Tetragonal TaTi3CN3 from first principles

TaTi3CN3 was derived from TaNb3CN3 (P4mm; itself made from NbN by substitution) by replacing Nb by Ti.

Structure relaxed by r2SCAN in our DFT code. Relaxed separately: PBEsol (our DFT code) and the machine-learned potential PET-OMat-S.

Computing times, on virtual CPUs of a shared AMD EPYC server
Method | k-points | One run
r2SCAN (our DFT code) | 12×12×4 | 57 s on 1 CPU
r2SCAN (VASP) | 12×12×4 | not given
PBEsol (our DFT code) | 12×12×4 | 46 s on 1 CPU
r2SCAN (our DFT code, second run) | 12×12×4 | 35 s on 1 CPU
HSE06 (our DFT code) | 10×10×3 | 1.7 min on 2 CPUs
PET-OMat-S | n/a | under 1 s on 1 CPU
PBEsol+DMFT (w2dynamics) | 16×16×6 | not given
One run is the wall time to compute the 8-atom cell from scratch, at fixed geometry with those k-points, plus any analysis of its bands, orbitals and charges, which differs between methods. DMFT's k-points and times are for primitive cells, which can have fewer atoms, and one run covers its bands and all the iterations of its loop.

The formation energy's elemental references include diamond-cubic C. The resistivity is only the part that phonons cause in a perfect, ordered crystal, by the Boltzmann equation with harmonic phonons and no thermal expansion. In tests, half of 74 compounds measured 1.1 to 2 times r2SCAN's value, or 1.2 to 2.1 times PBEsol's, in part from their defects. A quarter measured more, carbides often several times as much, and a few about a third less than was computed. Spin-orbit coupling is left out, and can matter with Ta: in tests with Ta, W, Re, Ir and Pt, leaving it out put the resistivity 4 to 36% low. The mean over directions is the inverse of the mean conductivity, and is near a polycrystal's value.

The crystal is tetragonal (P4mm). Its primitive cell in extended XYZ format, in Å:
8
Lattice="3.0468 0 0 0 3.0468 0 0 0 8.5844" pbc="T T T"
C 0 0 4.316
N 0 0 8.56
N 1.523 1.523 6.45
N 1.523 1.523 2.128
Ti 0 0 6.421
Ti 1.523 1.523 4.362
Ti 1.523 1.523 8.497
Ta 0 0 2.188

Formation energy (eV/atom): r2SCAN gives −1.554, PBEsol gives −1.525, PET-OMat-S gives −1.410
Volume per atom (Å³): r2SCAN gives 9.96, PBEsol gives 9.77, PET-OMat-S gives 10.10
Resistivity from phonons at 300 K (mean over directions), in μΩ cm: PBEsol gives 21.1
Bulk modulus (GPa): PBEsol gives 305, PET-OMat-S gives 274

It has no band gap in r2SCAN, and the states at the Fermi level are mainly Ti d. It has none in HSE06 either. Dynamical mean-field theory (PBEsol+DMFT in w2dynamics; U = 4.6 eV and J = 0.57 eV on Ti d; a static U of 6 eV on N p) describes the paramagnet at 600 K. Such results depend on U and J, and some true Mott insulators stay metals. The paramagnet is a Fermi liquid. It has a mass enhancement of 1.1 and no large unscreened d moment.

At 0 K, PBEsol finds no imaginary vibration in a supercell of 256 atoms.